Relaxed structures: Sr2AgAl

In Sr2AgAl, every Al atom was replaced by Mg, Cd, Sn or Tl. Each began in the structure of Sr2AgAl, and the atoms and the lattice relaxed within its symmetry.

Sr2AgAl (P21/m), relaxed in PBEsol (our DFT code):
{"group": "P2_1/m", "cell": {"a": 6.138, "b": 4.657, "c": 9.144, "beta": 105.05}, "sites": [["Ag", "2e", 0.3285, 0.25, 0.7226], ["Al", "2e", 0.1669, 0.75, 0.7758], ["Sr", "2e", 0.2171, 0.75, 0.4255], ["Sr", "2e", 0.2841, 0.25, 0.0701]]}

Sr2AgAl (P21/m), relaxed in BEEF-vdW (VASP):
{"group": "P2_1/m", "cell": {"a": 6.309, "b": 4.764, "c": 9.322, "beta": 106.15}, "sites": [["Ag", "2e", 0.3356, 0.25, 0.7215], ["Al", "2e", 0.1611, 0.75, 0.779], ["Sr", "2e", 0.2103, 0.75, 0.4269], ["Sr", "2e", 0.2839, 0.25, 0.0697]]}

Sr2AgAl (P21/m), relaxed in HSE06 (our DFT code):
{"group": "P2_1/m", "cell": {"a": 6.252, "b": 4.733, "c": 9.376, "beta": 104.44}, "sites": [["Ag", "2e", 0.3272, 0.25, 0.7237], ["Al", "2e", 0.1686, 0.75, 0.7761], ["Sr", "2e", 0.2125, 0.75, 0.4258], ["Sr", "2e", 0.2828, 0.25, 0.0697]]}

Sr2AgAl (P21/m), relaxed in WC (SIESTA):
{"group": "P2_1/m", "cell": {"a": 6.173, "b": 4.657, "c": 9.082, "beta": 106.49}, "sites": [["Ag", "2e", 0.3299, 0.25, 0.7216], ["Al", "2e", 0.161, 0.75, 0.778], ["Sr", "2e", 0.2198, 0.75, 0.4278], ["Sr", "2e", 0.2858, 0.25, 0.0727]]}

Sr2AgMg (P21/m), relaxed in PBEsol (our DFT code):
{"group": "P2_1/m", "cell": {"a": 6.65, "b": 4.633, "c": 9.345, "beta": 109.8}, "sites": [["Ag", "2e", 0.3387, 0.25, 0.7168], ["Mg", "2e", 0.1458, 0.75, 0.7798], ["Sr", "2e", 0.2329, 0.75, 0.4364], ["Sr", "2e", 0.3018, 0.25, 0.0818]]}

Sr2AgMg (P21/m), relaxed in HSE06 (our DFT code):
{"group": "P2_1/m", "cell": {"a": 6.848, "b": 4.636, "c": 9.703, "beta": 108.58}, "sites": [["Ag", "2e", 0.3434, 0.25, 0.7177], ["Mg", "2e", 0.1481, 0.75, 0.7812], ["Sr", "2e", 0.2303, 0.75, 0.4368], ["Sr", "2e", 0.299, 0.25, 0.0823]]}

Sr2AgMg (P21/m), relaxed in WC (SIESTA):
{"group": "P2_1/m", "cell": {"a": 6.67, "b": 4.677, "c": 9.135, "beta": 110.69}, "sites": [["Ag", "2e", 0.3732, 0.25, 0.7149], ["Mg", "2e", 0.3741, 0.25, 0.2241], ["Sr", "2e", 0.1972, 0.75, 0.4317], ["Sr", "2e", 0.2153, 0.75, 0.9209]]}

Sr2AgCd (P21/m), relaxed in PBEsol (our DFT code):
{"group": "P2_1/m", "cell": {"a": 6.395, "b": 4.844, "c": 8.817, "beta": 110.33}, "sites": [["Ag", "2e", 0.3715, 0.25, 0.7146], ["Cd", "2e", 0.3603, 0.25, 0.2181], ["Sr", "2e", 0.2092, 0.75, 0.4304], ["Sr", "2e", 0.2207, 0.75, 0.9271]]}

Sr2AgCd (P21/m), relaxed in HSE06 (our DFT code):
{"group": "P2_1/m", "cell": {"a": 6.535, "b": 4.999, "c": 9.101, "beta": 110.64}, "sites": [["Ag", "2e", 0.3737, 0.25, 0.7151], ["Cd", "2e", 0.3619, 0.25, 0.2183], ["Sr", "2e", 0.2107, 0.75, 0.4297], ["Sr", "2e", 0.2209, 0.75, 0.9276]]}

Sr2AgCd (P21/m), relaxed in WC (SIESTA):
{"group": "P2_1/m", "cell": {"a": 6.393, "b": 4.828, "c": 8.68, "beta": 109.94}, "sites": [["Ag", "2e", 0.3684, 0.25, 0.7143], ["Cd", "2e", 0.3608, 0.25, 0.2182], ["Sr", "2e", 0.2071, 0.75, 0.4293], ["Sr", "2e", 0.2172, 0.75, 0.9269]]}

Sr2AgSn (P21/m), relaxed in PBEsol (our DFT code):
{"group": "P2_1/m", "cell": {"a": 6.338, "b": 4.851, "c": 8.957, "beta": 110.59}, "sites": [["Ag", "2e", 0.3838, 0.25, 0.719], ["Sn", "2e", 0.3559, 0.25, 0.2137], ["Sr", "2e", 0.2156, 0.75, 0.4319], ["Sr", "2e", 0.2166, 0.75, 0.9254]]}

Sr2AgSn (P21/m), relaxed in HSE06 (our DFT code):
{"group": "P2_1/m", "cell": {"a": 6.471, "b": 4.942, "c": 9.137, "beta": 110.54}, "sites": [["Ag", "2e", 0.3349, 0.25, 0.7204], ["Sn", "2e", 0.1461, 0.75, 0.7874], ["Sr", "2e", 0.2104, 0.75, 0.431], ["Sr", "2e", 0.2886, 0.25, 0.0731]]}

Sr2AgSn (P21/m), relaxed in WC (SIESTA):
{"group": "P2_1/m", "cell": {"a": 6.358, "b": 4.867, "c": 8.84, "beta": 110.37}, "sites": [["Ag", "2e", 0.3776, 0.25, 0.717], ["Sn", "2e", 0.3519, 0.25, 0.2129], ["Sr", "2e", 0.2137, 0.75, 0.4323], ["Sr", "2e", 0.2167, 0.75, 0.9241]]}

Sr2AgTl (P21/m), relaxed in PBEsol (our DFT code) (doubtful: two programs disagree under PBEsol):
{"group": "P2_1/m", "cell": {"a": 6.35, "b": 4.814, "c": 9.103, "beta": 109.36}, "sites": [["Ag", "2e", 0.3467, 0.25, 0.715], ["Sr", "2e", 0.22, 0.75, 0.4333], ["Sr", "2e", 0.2964, 0.25, 0.0748], ["Tl", "2e", 0.1369, 0.75, 0.7853]]}

Sr2AgTl (P21/m), relaxed in BEEF-vdW (VASP):
{"group": "P2_1/m", "cell": {"a": 6.63, "b": 4.913, "c": 9.458, "beta": 110.1}, "sites": [["Ag", "2e", 0.3581, 0.25, 0.7115], ["Sr", "2e", 0.2197, 0.75, 0.4372], ["Sr", "2e", 0.3014, 0.25, 0.0781], ["Tl", "2e", 0.1286, 0.75, 0.7902]]}

Sr2AgTl (P21/m), relaxed in HSE06 (our DFT code):
{"group": "P2_1/m", "cell": {"a": 6.435, "b": 4.917, "c": 9.381, "beta": 108.29}, "sites": [["Ag", "2e", 0.346, 0.25, 0.7171], ["Sr", "2e", 0.2124, 0.75, 0.4317], ["Sr", "2e", 0.2916, 0.25, 0.0721], ["Tl", "2e", 0.144, 0.75, 0.7843]]}

Sr2AgTl (P21/m), relaxed in WC (SIESTA) (doubtful: it relaxed to a cell whose proportions differ from the given one's by over 8%):
{"group": "P2_1/m", "cell": {"a": 6.325, "b": 5.018, "c": 8.639, "beta": 110.24}, "sites": [["Ag", "2e", 0.3694, 0.25, 0.711], ["Sr", "2e", 0.2062, 0.75, 0.4301], ["Sr", "2e", 0.2257, 0.75, 0.9274], ["Tl", "2e", 0.3446, 0.25, 0.2167]]}

Sr2AgTl (P21/m), held on the lattice of Sr2AgAl, relaxed in r2SCAN (our DFT code):
{"group": "P2_1/m", "cell": {"a": 6.156, "b": 4.749, "c": 9.277, "beta": 103.76}, "sites": [["Ag", "2e", 0.3544, 0.25, 0.7142], ["Sr", "2e", 0.2145, 0.75, 0.4289], ["Sr", "2e", 0.291, 0.25, 0.0713], ["Tl", "2e", 0.1468, 0.75, 0.7831]]}

Sr2AgTl (P21/m), held on the lattice of Sr2AgAl, relaxed in PBEsol (our DFT code):
{"group": "P2_1/m", "cell": {"a": 6.138, "b": 4.657, "c": 9.144, "beta": 105.05}, "sites": [["Ag", "2e", 0.3562, 0.25, 0.7135], ["Sr", "2e", 0.2182, 0.75, 0.4315], ["Sr", "2e", 0.2946, 0.25, 0.0739], ["Tl", "2e", 0.1408, 0.75, 0.785]]}

Sr2AgTl (P21/m), held on the lattice of Sr2AgAl, relaxed in HSE06 (our DFT code):
{"group": "P2_1/m", "cell": {"a": 6.253, "b": 4.732, "c": 9.376, "beta": 104.45}, "sites": [["Ag", "2e", 0.355, 0.25, 0.7143], ["Sr", "2e", 0.2127, 0.75, 0.4293], ["Sr", "2e", 0.2895, 0.25, 0.0716], ["Tl", "2e", 0.1476, 0.75, 0.7836]]}

Sr2AgTl (P21/m), held on the lattice of Sr2AgAl, relaxed in WC (SIESTA):
{"group": "P2_1/m", "cell": {"a": 6.175, "b": 4.655, "c": 9.085, "beta": 106.49}, "sites": [["Ag", "2e", 0.3577, 0.25, 0.7122], ["Sr", "2e", 0.2207, 0.75, 0.4334], ["Sr", "2e", 0.2966, 0.25, 0.0758], ["Tl", "2e", 0.135, 0.75, 0.787]]}
